Relaxed structures: Al8GaB15P24

A second Ga atom was put on B sites at different distances from the first, in Ga-doped AlB2P3. All runs used one cell of 48 atoms, in which the atoms and the lattice relaxed.

Al8GaB15P24 (P3m1), relaxed in HSE06:
{"group": "P3m1", "cell": {"a": 6.827, "c": 17.443}, "sites": [["Al", "1a", 0, 0, 0.3357], ["Al", "1c", "2/3", "1/3", 0.8348], ["Al", "3d", 0.1704, 0.3407, 0.8325], ["Al", "3d", 0.5016, 0.0031, 0.3371], ["B", "1a", 0, 0, 0.6611], ["B", "1c", "2/3", "1/3", 0.1595], ["B", "1c", "2/3", "1/3", 0.5091], ["B", "3d", 0.0046, 0.5023, 0.0088], ["B", "3d", 0.1662, 0.3324, 0.5091], ["B", "3d", 0.1677, 0.3355, 0.1637], ["B", "3d", 0.5004, 0.0008, 0.6586], ["Ga", "1a", 0, 0, 0.0058], ["P", "1a", 0, 0, 0.1356], ["P", "1a", 0, 0, 0.4725], ["P", "1a", 0, 0, 0.7759], ["P", "1c", "2/3", "1/3", 0.2736], ["P", "1c", "2/3", "1/3", 0.6229], ["P", "1c", "2/3", "1/3", 0.9722], ["P", "3d", 0.0012, 0.5006, 0.1245], ["P", "3d", 0.1663, 0.3326, 0.6236], ["P", "3d", 0.1684, 0.3368, 0.277], ["P", "3d", 0.1824, 0.3647, 0.9676], ["P", "3d", 0.5003, 0.0006, 0.4732], ["P", "3d", 0.5016, 0.0031, 0.7715]]}

Al8GaB15P24 (P3m1), relaxed in PBEsol:
{"group": "P3m1", "cell": {"a": 6.804, "c": 17.446}, "sites": [["Al", "1a", 0, 0, 0.336], ["Al", "1c", "2/3", "1/3", 0.8355], ["Al", "3d", 0.1706, 0.3413, 0.833], ["Al", "3d", 0.5018, 0.0036, 0.3376], ["B", "1a", 0, 0, 0.6611], ["B", "1c", "2/3", "1/3", 0.1591], ["B", "1c", "2/3", "1/3", 0.5092], ["B", "3d", 0.0043, 0.5021, 0.0089], ["B", "3d", 0.1661, 0.3323, 0.5092], ["B", "3d", 0.1678, 0.3357, 0.1633], ["B", "3d", 0.5004, 0.0008, 0.6583], ["Ga", "1a", 0, 0, 0.0058], ["P", "1a", 0, 0, 0.1356], ["P", "1a", 0, 0, 0.4728], ["P", "1a", 0, 0, 0.7755], ["P", "1c", "2/3", "1/3", 0.2727], ["P", "1c", "2/3", "1/3", 0.6228], ["P", "1c", "2/3", "1/3", 0.9728], ["P", "3d", 0.0013, 0.5006, 0.1244], ["P", "3d", 0.1662, 0.3325, 0.6236], ["P", "3d", 0.1686, 0.3372, 0.2763], ["P", "3d", 0.1826, 0.3652, 0.9679], ["P", "3d", 0.5003, 0.0006, 0.4736], ["P", "3d", 0.5018, 0.0036, 0.7708]]}

Al8GaB15P24 (P3m1), relaxed in r2SCAN:
{"group": "P3m1", "cell": {"a": 6.848, "c": 17.476}, "sites": [["Al", "1a", 0, 0, 0.3357], ["Al", "1c", "2/3", "1/3", 0.8345], ["Al", "3d", 0.1701, 0.3401, 0.8325], ["Al", "3d", 0.5014, 0.0029, 0.3368], ["B", "1a", 0, 0, 0.6613], ["B", "1c", "2/3", "1/3", 0.1599], ["B", "1c", "2/3", "1/3", 0.5091], ["B", "3d", 0.0049, 0.5025, 0.0086], ["B", "3d", 0.1662, 0.3324, 0.5091], ["B", "3d", 0.1676, 0.3352, 0.1639], ["B", "3d", 0.5004, 0.0008, 0.6591], ["Ga", "1a", 0, 0, 0.0057], ["P", "1a", 0, 0, 0.1352], ["P", "1a", 0, 0, 0.4722], ["P", "1a", 0, 0, 0.7761], ["P", "1c", "2/3", "1/3", 0.2739], ["P", "1c", "2/3", "1/3", 0.6229], ["P", "1c", "2/3", "1/3", 0.9716], ["P", "3d", 0.0011, 0.5006, 0.1244], ["P", "3d", 0.1663, 0.3327, 0.6236], ["P", "3d", 0.1682, 0.3365, 0.2773], ["P", "3d", 0.1818, 0.3635, 0.9674], ["P", "3d", 0.5003, 0.0006, 0.4727], ["P", "3d", 0.5014, 0.0028, 0.772]]}

Al4GaB7P12 (Cm), close pair, relaxed in HSE06:
{"group": "Cm", "cell": {"a": 11.944, "b": 6.891, "c": 17.548, "beta": 90.14}, "sites": [["Al", "2a", 0.1558, 0.5, 0.3389], ["Al", "2a", 0.1678, 0, 0.3353], ["Al", "2a", 0.3341, 0, 0.8327], ["Al", "2a", 0.3375, 0.5, 0.8325], ["Al", "4b", 0.0825, 0.245, 0.8307], ["Al", "4b", 0.4188, 0.2353, 0.34], ["B", "2a", 0.1653, 0, 0.0066], ["B", "2a", 0.1671, 0.5, 0.6612], ["B", "2a", 0.1672, 0, 0.6593], ["B", "2a", 0.3325, 0.5, 0.5087], ["B", "2a", 0.3332, 0, 0.5109], ["B", "2a", 0.3364, 0, 0.1567], ["B", "4b", 0.0797, 0.2519, 0.1617], ["B", "4b", 0.0831, 0.2513, 0.5107], ["B", "4b", 0.4167, 0.2498, 0.6591], ["B", "4b", 0.4206, 0.2504, 0.0057], ["Ga", "2a", 0.1676, 0.5, 0.0039], ["Ga", "2a", 0.3347, 0.5, 0.1705], ["P", "2a", 0.1523, 0.5, 0.133], ["P", "2a", 0.1639, 0.5, 0.4744], ["P", "2a", 0.166, 0, 0.1222], ["P", "2a", 0.1666, 0, 0.473], ["P", "2a", 0.1678, 0.5, 0.7755], ["P", "2a", 0.1686, 0, 0.7714], ["P", "2a", 0.3321, 0.5, 0.2999], ["P", "2a", 0.3324, 0, 0.2713], ["P", "2a", 0.3331, 0, 0.6239], ["P", "2a", 0.3332, 0.5, 0.6232], ["P", "2a", 0.3347, 0, 0.9689], ["P", "2a", 0.3506, 0.5, 0.9677], ["P", "4b", 0.0774, 0.2267, 0.9649], ["P", "4b", 0.0808, 0.2463, 0.2753], ["P", "4b", 0.0838, 0.2498, 0.6243], ["P", "4b", 0.4164, 0.249, 0.7716], ["P", "4b", 0.4173, 0.2461, 0.4751], ["P", "4b", 0.4227, 0.2331, 0.12]]}

Al4GaB7P12 (P3m1), middle pair, relaxed in HSE06:
{"group": "P3m1", "cell": {"a": 6.89, "c": 17.548}, "sites": [["Al", "1a", 0, 0, 0.3338], ["Al", "1c", "2/3", "1/3", 0.8344], ["Al", "3d", 0.0154, 0.5077, 0.3405], ["Al", "3d", 0.1704, 0.3407, 0.8305], ["B", "1a", 0, 0, 0.6618], ["B", "1c", "2/3", "1/3", 0.5087], ["B", "3d", 0.0095, 0.5048, 0.0059], ["B", "3d", 0.1664, 0.3328, 0.511], ["B", "3d", 0.1709, 0.3417, 0.1611], ["B", "3d", 0.5006, 0.0013, 0.659], ["Ga", "1a", 0, 0, 0.0038], ["Ga", "1c", "2/3", "1/3", 0.167], ["P", "1a", 0, 0, 0.1335], ["P", "1a", 0, 0, 0.4726], ["P", "1a", 0, 0, 0.7757], ["P", "1c", "2/3", "1/3", 0.297], ["P", "1c", "2/3", "1/3", 0.6226], ["P", "1c", "2/3", "1/3", 0.9716], ["P", "3d", 0.0041, 0.5021, 0.4754], ["P", "3d", 0.0257, 0.5129, 0.1205], ["P", "3d", 0.166, 0.3319, 0.6245], ["P", "3d", 0.1682, 0.3363, 0.2747], ["P", "3d", 0.182, 0.364, 0.9648], ["P", "3d", 0.5021, 0.0043, 0.7713]]}

Al4GaB7P12 (P3m1), middle pair, relaxed in PBEsol:
{"group": "P3m1", "cell": {"a": 6.864, "c": 17.551}, "sites": [["Al", "1a", 0, 0, 0.3341], ["Al", "1c", "2/3", "1/3", 0.8352], ["Al", "3d", 0.0182, 0.5091, 0.3408], ["Al", "3d", 0.1707, 0.3414, 0.831], ["B", "1a", 0, 0, 0.6618], ["B", "1c", "2/3", "1/3", 0.5084], ["B", "3d", 0.0087, 0.5043, 0.0061], ["B", "3d", 0.1663, 0.3327, 0.5111], ["B", "3d", 0.1707, 0.3414, 0.1605], ["B", "3d", 0.5007, 0.0013, 0.6586], ["Ga", "1a", 0, 0, 0.0038], ["Ga", "1c", "2/3", "1/3", 0.1679], ["P", "1a", 0, 0, 0.1335], ["P", "1a", 0, 0, 0.4729], ["P", "1a", 0, 0, 0.7754], ["P", "1c", "2/3", "1/3", 0.2978], ["P", "1c", "2/3", "1/3", 0.6224], ["P", "1c", "2/3", "1/3", 0.9722], ["P", "3d", 0.0043, 0.5022, 0.4757], ["P", "3d", 0.0254, 0.5127, 0.1204], ["P", "3d", 0.1659, 0.3318, 0.6246], ["P", "3d", 0.1678, 0.3356, 0.2735], ["P", "3d", 0.1822, 0.3644, 0.9652], ["P", "3d", 0.5025, 0.005, 0.7706]]}

Al4GaB7P12 (P3m1), middle pair, relaxed in r2SCAN:
{"group": "P3m1", "cell": {"a": 6.91, "c": 17.578}, "sites": [["Al", "1a", 0, 0, 0.3337], ["Al", "1c", "2/3", "1/3", 0.8343], ["Al", "3d", 0.0144, 0.5072, 0.3401], ["Al", "3d", 0.1701, 0.3403, 0.8306], ["B", "1a", 0, 0, 0.662], ["B", "1c", "2/3", "1/3", 0.5088], ["B", "3d", 0.0101, 0.505, 0.0059], ["B", "3d", 0.1665, 0.333, 0.5108], ["B", "3d", 0.1709, 0.3418, 0.1615], ["B", "3d", 0.5006, 0.0013, 0.6594], ["Ga", "1a", 0, 0, 0.0039], ["Ga", "1c", "2/3", "1/3", 0.1665], ["P", "1a", 0, 0, 0.1332], ["P", "1a", 0, 0, 0.4722], ["P", "1a", 0, 0, 0.776], ["P", "1c", "2/3", "1/3", 0.2961], ["P", "1c", "2/3", "1/3", 0.6227], ["P", "1c", "2/3", "1/3", 0.9711], ["P", "3d", 0.0039, 0.5019, 0.4748], ["P", "3d", 0.0252, 0.5126, 0.1207], ["P", "3d", 0.166, 0.332, 0.6245], ["P", "3d", 0.1681, 0.3362, 0.2751], ["P", "3d", 0.1814, 0.3628, 0.9647], ["P", "3d", 0.502, 0.004, 0.7719]]}

Al4GaB7P12 (P3m1), far pair, relaxed in HSE06:
{"group": "P3m1", "cell": {"a": 6.889, "c": 17.537}, "sites": [["Al", "1a", 0, 0, 0.3355], ["Al", "1c", "2/3", "1/3", 0.8328], ["Al", "3d", 0.1789, 0.3579, 0.8357], ["Al", "3d", 0.5013, 0.0027, 0.3349], ["B", "1c", "2/3", "1/3", 0.1601], ["B", "1c", "2/3", "1/3", 0.5069], ["B", "3d", 0.0055, 0.5028, 0.0106], ["B", "3d", 0.0056, 0.5028, 0.6561], ["B", "3d", 0.1672, 0.3345, 0.1638], ["B", "3d", 0.1681, 0.3363, 0.5063], ["Ga", "1a", 0, 0, 0.0041], ["Ga", "1a", 0, 0, 0.67], ["P", "1a", 0, 0, 0.1346], ["P", "1a", 0, 0, 0.4721], ["P", "1a", 0, 0, 0.8008], ["P", "1c", "2/3", "1/3", 0.2733], ["P", "1c", "2/3", "1/3", 0.6206], ["P", "1c", "2/3", "1/3", 0.9722], ["P", "3d", 0.0007, 0.5003, 0.1254], ["P", "3d", 0.1676, 0.3352, 0.2767], ["P", "3d", 0.1781, 0.3563, 0.6197], ["P", "3d", 0.1841, 0.3683, 0.9701], ["P", "3d", 0.5005, 0.001, 0.4703], ["P", "3d", 0.5015, 0.003, 0.7694]]}

Al4GaB7P12 (P3m1), far pair, relaxed in PBEsol:
{"group": "P3m1", "cell": {"a": 6.863, "c": 17.539}, "sites": [["Al", "1a", 0, 0, 0.3359], ["Al", "1c", "2/3", "1/3", 0.8336], ["Al", "3d", 0.1805, 0.3609, 0.836], ["Al", "3d", 0.5015, 0.0029, 0.3355], ["B", "1c", "2/3", "1/3", 0.1598], ["B", "1c", "2/3", "1/3", 0.5069], ["B", "3d", 0.0051, 0.5025, 0.6557], ["B", "3d", 0.0051, 0.5026, 0.0109], ["B", "3d", 0.1673, 0.3346, 0.1634], ["B", "3d", 0.1679, 0.3358, 0.5064], ["Ga", "1a", 0, 0, 0.0038], ["Ga", "1a", 0, 0, 0.6712], ["P", "1a", 0, 0, 0.1344], ["P", "1a", 0, 0, 0.4724], ["P", "1a", 0, 0, 0.8019], ["P", "1c", "2/3", "1/3", 0.2726], ["P", "1c", "2/3", "1/3", 0.6205], ["P", "1c", "2/3", "1/3", 0.9728], ["P", "3d", 0.0007, 0.5004, 0.1253], ["P", "3d", 0.1677, 0.3354, 0.276], ["P", "3d", 0.1778, 0.3557, 0.6197], ["P", "3d", 0.1844, 0.3688, 0.9704], ["P", "3d", 0.5005, 0.001, 0.4707], ["P", "3d", 0.5022, 0.0044, 0.7683]]}

Al4GaB7P12 (P3m1), far pair, relaxed in r2SCAN:
{"group": "P3m1", "cell": {"a": 6.909, "c": 17.568}, "sites": [["Al", "1a", 0, 0, 0.3354], ["Al", "1c", "2/3", "1/3", 0.8326], ["Al", "3d", 0.1781, 0.3563, 0.8355], ["Al", "3d", 0.5013, 0.0026, 0.3348], ["B", "1c", "2/3", "1/3", 0.1603], ["B", "1c", "2/3", "1/3", 0.507], ["B", "3d", 0.006, 0.503, 0.6567], ["B", "3d", 0.0061, 0.503, 0.0104], ["B", "3d", 0.1671, 0.3342, 0.1641], ["B", "3d", 0.1682, 0.3365, 0.5064], ["Ga", "1a", 0, 0, 0.0044], ["Ga", "1a", 0, 0, 0.6692], ["P", "1a", 0, 0, 0.1344], ["P", "1a", 0, 0, 0.4718], ["P", "1a", 0, 0, 0.7995], ["P", "1c", "2/3", "1/3", 0.2737], ["P", "1c", "2/3", "1/3", 0.6207], ["P", "1c", "2/3", "1/3", 0.9716], ["P", "3d", 0.0006, 0.5003, 0.1252], ["P", "3d", 0.1676, 0.3351, 0.277], ["P", "3d", 0.178, 0.356, 0.6199], ["P", "3d", 0.1834, 0.3668, 0.9699], ["P", "3d", 0.5005, 0.001, 0.4699], ["P", "3d", 0.5013, 0.0026, 0.77]]}
